Relaxed structures: SrAgBi

Films of SrAgBi with (11-20) faces were cut to different thicknesses. Each has the bulk's composition, and bare surfaces. Indices refer to the conventional cell of the ordered crystal (R-3m). The in-plane lattice was held at the bulk's, and all atoms relaxed.

SrAgBi (R-3m), relaxed in PBEsol (VASP):
{"group": "R-3m", "cell": {"a": 5.019, "c": 24.036}, "sites": [["Ag", "6c", 0, 0, 0.3707], ["Bi", "3a", 0, 0, 0], ["Bi", "3b", 0, 0, 0.5], ["Sr", "6c", 0, 0, 0.2334]]}

The (11-20) surface of SrAgBi (R-3m), 5.0 Å film, relaxed in PBEsol (VASP):
12
Lattice="8.5199 -0.0001 0 -2.9571 8.1756 0 0 0 15.5099" pbc="T T F"
Bi 4.26 0 6.309
Ag 6.942 1.166 6.427
Ag -1.379 7.01 6.427
Sr 1.744 2.13 6.622
Sr 3.819 6.046 6.622
Bi -1.479 4.088 6.904
Bi 0 0 8.606
Sr 5.297 1.958 8.888
Sr 0.266 6.217 8.888
Ag 0.1 2.922 9.083
Ag 5.463 5.253 9.083
Bi 2.781 4.088 9.201

The (11-20) surface of SrAgBi (R-3m), 7.5 Å film, relaxed in PBEsol (VASP):
18
Lattice="8.5199 -0.0001 0 -2.9571 8.1756 0 0 0 18.0198" pbc="T T F"
Bi 4.26 0 6.159
Bi -1.479 4.088 6.402
Sr 1.584 2.096 6.622
Sr 3.979 6.079 6.622
Ag 6.905 1.198 6.666
Ag -1.343 6.978 6.666
Bi 0 0 9.01
Sr 5.07 1.836 9.01
Ag -0.414 3.148 9.01
Bi 2.781 4.088 9.01
Ag 5.977 5.028 9.01
Sr 0.493 6.34 9.01
Ag 6.905 1.198 11.353
Sr 1.584 2.096 11.398
Sr 3.979 6.079 11.398
Ag -1.343 6.978 11.353
Bi -1.479 4.088 11.618
Bi 4.26 0 11.861

The (11-20) surface of SrAgBi (R-3m), 10.0 Å film, relaxed in PBEsol (VASP):
24
Lattice="8.5199 -0.0001 0 -2.9571 8.1756 0 0 0 20.5297" pbc="T T F"
Bi 4.26 0 6.198
Ag 6.819 1.247 6.395
Ag -1.256 6.928 6.395
Sr 1.612 2.08 6.631
Sr 3.951 6.096 6.631
Bi -1.479 4.088 6.747
Bi 0 0 8.751
Bi 2.781 4.088 8.946
Sr 5.207 1.867 8.98
Sr 0.355 6.308 8.98
Ag -0.265 3.06 9.219
Ag 5.828 5.115 9.219
Ag 7.307 1.027 11.31
Ag -1.744 7.148 11.31
Sr 1.834 2.22 11.55
Sr 3.729 5.955 11.55
Bi 4.26 0 11.583
Bi -1.479 4.088 11.779
Bi 0 0 13.783
Sr 5.429 2.008 13.899
Sr 0.133 6.168 13.899
Ag 0.222 2.84 14.135
Ag 5.34 5.335 14.135
Bi 2.781 4.088 14.332
